Relaxed structures: OsIrSe4

In OsIrSe4, every Se atom was replaced by S or Te. Each began in the structure of OsIrSe4, and the atoms and the lattice relaxed within its symmetry.

OsIrS4 (P2/m), held on the lattice of OsIrSe4, relaxed in rVV10:
{"group": "P2/m", "cell": {"a": 5.309, "b": 3.7, "c": 6.483, "beta": 90.06}, "sites": [["Ir", "1a", 0, 0, 0], ["Os", "1f", 0, 0.5, 0.5], ["S", "2m", 0.2203, 0, 0.6668], ["S", "2n", 0.22, 0.5, 0.1693]]}
